Relaxed structures: Y2AuZn3Ga4

In Y2AuZn3Ga4, one Ga atom in 12 (site 1 of 3) was replaced by Al, Ge or Cd. All runs used one cell of 30 atoms, in which the atoms and the lattice relaxed.

Y2AuZn3Ga4 (C222), relaxed in r2SCAN:
{"group": "C222", "cell": {"a": 5.871, "b": 5.873, "c": 10.619}, "sites": [["Au", "2a", 0, 0, 0], ["Ga", "2c", 0, 0.5, 0.5], ["Ga", "2d", 0, 0, 0.5], ["Ga", "4k", 0.25, 0.25, 0.8591], ["Y", "4k", 0.25, 0.25, 0.2529], ["Zn", "2b", 0, 0.5, 0], ["Zn", "4k", 0.25, 0.25, 0.6353]]}

Y2AuZn3Ga4 (C222), relaxed in PBEsol:
{"group": "C222", "cell": {"a": 5.814, "b": 5.815, "c": 10.599}, "sites": [["Au", "2a", 0, 0, 0], ["Ga", "2c", 0, 0.5, 0.5], ["Ga", "2d", 0, 0, 0.5], ["Ga", "4k", 0.25, 0.25, 0.1415], ["Y", "4k", 0.25, 0.25, 0.747], ["Zn", "2b", 0, 0.5, 0], ["Zn", "4k", 0.25, 0.25, 0.364]]}

Y2AuZn3Ga4 (C222), relaxed in HSE06:
{"group": "C222", "cell": {"a": 5.893, "b": 5.897, "c": 10.73}, "sites": [["Au", "2a", 0, 0, 0], ["Ga", "2c", 0, 0.5, 0.5], ["Ga", "2d", 0, 0, 0.5], ["Ga", "4k", 0.25, 0.25, 0.1404], ["Y", "4k", 0.25, 0.25, 0.748], ["Zn", "2b", 0, 0.5, 0], ["Zn", "4k", 0.25, 0.25, 0.3633]]}

Y2AuZn3Ga4 (C222), relaxed in HISS:
{"group": "C222", "cell": {"a": 5.865, "b": 5.87, "c": 10.701}, "sites": [["Au", "2a", 0, 0, 0], ["Ga", "2c", 0, 0.5, 0.5], ["Ga", "2d", 0, 0, 0.5], ["Ga", "4k", 0.25, 0.25, 0.1407], ["Y", "4k", 0.25, 0.25, 0.7479], ["Zn", "2b", 0, 0.5, 0], ["Zn", "4k", 0.25, 0.25, 0.3635]]}

Al substituting for Ga (site 1 of 3) in Y2AuZn3Ga4 (C222), 1 in 12, relaxed in r2SCAN:
{"group": "C222", "cell": {"a": 5.853, "b": 17.573, "c": 10.677}, "sites": [["Al", "2d", 0, 0, 0.5], ["Au", "2b", 0, 0.5, 0], ["Au", "4g", 0, 0.1672, 0], ["Ga", "2c", 0, 0.5, 0.5], ["Ga", "4h", 0, 0.1647, 0.5], ["Ga", "4h", 0, 0.3339, 0.5], ["Ga", "4k", 0.25, 0.25, 0.8575], ["Ga", "8l", 0.2496, 0.4164, 0.1403], ["Y", "4k", 0.25, 0.25, 0.2534], ["Y", "8l", 0.2495, 0.0836, 0.7485], ["Zn", "2a", 0, 0, 0], ["Zn", "4g", 0, 0.3325, 0], ["Zn", "4k", 0.25, 0.25, 0.6342], ["Zn", "8l", 0.2486, 0.4169, 0.3627]]}

Al substituting for Ga (site 1 of 3) in Y2AuZn3Ga4 (C222), 1 in 12, relaxed in PBEsol:
{"group": "C222", "cell": {"a": 5.797, "b": 17.4, "c": 10.657}, "sites": [["Al", "2d", 0, 0, 0.5], ["Au", "2b", 0, 0.5, 0], ["Au", "4g", 0, 0.1671, 0], ["Ga", "2c", 0, 0.5, 0.5], ["Ga", "4h", 0, 0.165, 0.5], ["Ga", "4h", 0, 0.3337, 0.5], ["Ga", "4k", 0.25, 0.25, 0.8571], ["Ga", "8l", 0.2497, 0.4164, 0.1409], ["Y", "4k", 0.25, 0.25, 0.2531], ["Y", "8l", 0.2496, 0.0836, 0.7486], ["Zn", "2a", 0, 0, 0], ["Zn", "4g", 0, 0.3326, 0], ["Zn", "4k", 0.25, 0.25, 0.6352], ["Zn", "8l", 0.2486, 0.4168, 0.3621]]}

Al substituting for Ga (site 1 of 3) in Y2AuZn3Ga4 (C222), 1 in 12, relaxed in HSE06:
{"group": "C222", "cell": {"a": 5.876, "b": 17.623, "c": 10.795}, "sites": [["Al", "2d", 0, 0, 0.5], ["Au", "2b", 0, 0.5, 0], ["Au", "4g", 0, 0.167, 0], ["Ga", "2c", 0, 0.5, 0.5], ["Ga", "4h", 0, 0.165, 0.5], ["Ga", "4h", 0, 0.3337, 0.5], ["Ga", "4k", 0.25, 0.25, 0.8581], ["Ga", "8l", 0.2496, 0.4164, 0.1402], ["Y", "4k", 0.25, 0.25, 0.2521], ["Y", "8l", 0.2495, 0.0836, 0.7494], ["Zn", "2a", 0, 0, 0], ["Zn", "4g", 0, 0.3327, 0], ["Zn", "4k", 0.25, 0.25, 0.636], ["Zn", "8l", 0.249, 0.4169, 0.3616]]}

Ge substituting for Ga (site 1 of 3) in Y2AuZn3Ga4 (C222), 1 in 12, relaxed in r2SCAN:
{"group": "C222", "cell": {"a": 5.88, "b": 17.648, "c": 10.614}, "sites": [["Au", "2b", 0, 0.5, 0], ["Au", "4g", 0, 0.1662, 0], ["Ga", "2c", 0, 0.5, 0.5], ["Ga", "4h", 0, 0.1691, 0.5], ["Ga", "4h", 0, 0.3322, 0.5], ["Ga", "4k", 0.25, 0.25, 0.8616], ["Ga", "8l", 0.2488, 0.0828, 0.1408], ["Ge", "2d", 0, 0, 0.5], ["Y", "4k", 0.25, 0.25, 0.251], ["Y", "8l", 0.2487, 0.4169, 0.7476], ["Zn", "2a", 0, 0, 0], ["Zn", "4g", 0, 0.3344, 0], ["Zn", "4k", 0.25, 0.25, 0.6381], ["Zn", "8l", 0.249, 0.4151, 0.365]]}

Ge substituting for Ga (site 1 of 3) in Y2AuZn3Ga4 (C222), 1 in 12, relaxed in PBEsol:
{"group": "C222", "cell": {"a": 5.825, "b": 17.48, "c": 10.585}, "sites": [["Au", "2b", 0, 0.5, 0], ["Au", "4g", 0, 0.1662, 0], ["Ga", "2c", 0, 0.5, 0.5], ["Ga", "4h", 0, 0.1688, 0.5], ["Ga", "4h", 0, 0.3322, 0.5], ["Ga", "4k", 0.25, 0.25, 0.8608], ["Ga", "8l", 0.2489, 0.0828, 0.1414], ["Ge", "2d", 0, 0, 0.5], ["Y", "4k", 0.25, 0.25, 0.2516], ["Y", "8l", 0.249, 0.4169, 0.747], ["Zn", "2a", 0, 0, 0], ["Zn", "4g", 0, 0.3343, 0], ["Zn", "4k", 0.25, 0.25, 0.6384], ["Zn", "8l", 0.2486, 0.415, 0.3643]]}

Ge substituting for Ga (site 1 of 3) in Y2AuZn3Ga4 (C222), 1 in 12, relaxed in HSE06:
{"group": "C222", "cell": {"a": 5.903, "b": 17.712, "c": 10.724}, "sites": [["Au", "2b", 0, 0.5, 0], ["Au", "4g", 0, 0.1662, 0], ["Ga", "2c", 0, 0.5, 0.5], ["Ga", "4h", 0, 0.1688, 0.5], ["Ga", "4h", 0, 0.3323, 0.5], ["Ga", "4k", 0.25, 0.25, 0.862], ["Ga", "8l", 0.2489, 0.0828, 0.1403], ["Ge", "2d", 0, 0, 0.5], ["Y", "4k", 0.25, 0.25, 0.2501], ["Y", "8l", 0.2488, 0.4169, 0.7487], ["Zn", "2a", 0, 0, 0], ["Zn", "4g", 0, 0.3344, 0], ["Zn", "4k", 0.25, 0.25, 0.6392], ["Zn", "8l", 0.2491, 0.4152, 0.3635]]}

Cd substituting for Ga (site 1 of 3) in Y2AuZn3Ga4 (C222), 1 in 12, relaxed in r2SCAN:
{"group": "C222", "cell": {"a": 5.874, "b": 17.635, "c": 10.715}, "sites": [["Au", "2b", 0, 0.5, 0], ["Au", "4g", 0, 0.167, 0], ["Cd", "2d", 0, 0, 0.5], ["Ga", "2c", 0, 0.5, 0.5], ["Ga", "4h", 0, 0.1664, 0.5], ["Ga", "4h", 0, 0.332, 0.5], ["Ga", "4k", 0.25, 0.25, 0.8588], ["Ga", "8l", 0.2496, 0.0834, 0.1396], ["Y", "4k", 0.25, 0.25, 0.2494], ["Y", "8l", 0.2499, 0.084, 0.753], ["Zn", "2a", 0, 0, 0], ["Zn", "4g", 0, 0.3326, 0], ["Zn", "4k", 0.25, 0.25, 0.6365], ["Zn", "8l", 0.2405, 0.4138, 0.3608]]}

Cd substituting for Ga (site 1 of 3) in Y2AuZn3Ga4 (C222), 1 in 12, relaxed in PBEsol:
{"group": "C222", "cell": {"a": 5.818, "b": 17.462, "c": 10.687}, "sites": [["Au", "2b", 0, 0.5, 0], ["Au", "4g", 0, 0.1672, 0], ["Cd", "2d", 0, 0, 0.5], ["Ga", "2c", 0, 0.5, 0.5], ["Ga", "4h", 0, 0.1663, 0.5], ["Ga", "4h", 0, 0.3321, 0.5], ["Ga", "4k", 0.25, 0.25, 0.8581], ["Ga", "8l", 0.2496, 0.0835, 0.1401], ["Y", "4k", 0.25, 0.25, 0.25], ["Y", "8l", 0.2495, 0.0839, 0.7521], ["Zn", "2a", 0, 0, 0], ["Zn", "4g", 0, 0.3326, 0], ["Zn", "4k", 0.25, 0.25, 0.6369], ["Zn", "8l", 0.2409, 0.4141, 0.3602]]}

Cd substituting for Ga (site 1 of 3) in Y2AuZn3Ga4 (C222), 1 in 12, relaxed in HSE06:
{"group": "C222", "cell": {"a": 5.905, "b": 17.705, "c": 10.818}, "sites": [["Au", "2b", 0, 0.5, 0], ["Au", "4g", 0, 0.1669, 0], ["Cd", "2d", 0, 0, 0.5], ["Ga", "2c", 0, 0.5, 0.5], ["Ga", "4h", 0, 0.1666, 0.5], ["Ga", "4h", 0, 0.332, 0.5], ["Ga", "4k", 0.25, 0.25, 0.8595], ["Ga", "8l", 0.2494, 0.0834, 0.1391], ["Y", "4k", 0.25, 0.25, 0.2484], ["Y", "8l", 0.2499, 0.4159, 0.7542], ["Zn", "2a", 0, 0, 0], ["Zn", "4g", 0, 0.3326, 0], ["Zn", "4k", 0.25, 0.25, 0.6378], ["Zn", "8l", 0.241, 0.4139, 0.3597]]}

Cd substituting for Ga (site 1 of 3) in Y2AuZn3Ga4 (C222), 1 in 12, relaxed in HISS:
{"group": "C222", "cell": {"a": 5.88, "b": 17.627, "c": 10.788}, "sites": [["Au", "2b", 0, 0.5, 0], ["Au", "4g", 0, 0.1668, 0], ["Cd", "2d", 0, 0, 0.5], ["Ga", "2c", 0, 0.5, 0.5], ["Ga", "4h", 0, 0.1667, 0.5], ["Ga", "4h", 0, 0.3319, 0.5], ["Ga", "4k", 0.25, 0.25, 0.8595], ["Ga", "8l", 0.2493, 0.0834, 0.1394], ["Y", "4k", 0.25, 0.25, 0.2483], ["Y", "8l", 0.2498, 0.4159, 0.7542], ["Zn", "2a", 0, 0, 0], ["Zn", "4g", 0, 0.3326, 0], ["Zn", "4k", 0.25, 0.25, 0.6378], ["Zn", "8l", 0.2406, 0.4138, 0.3599]]}
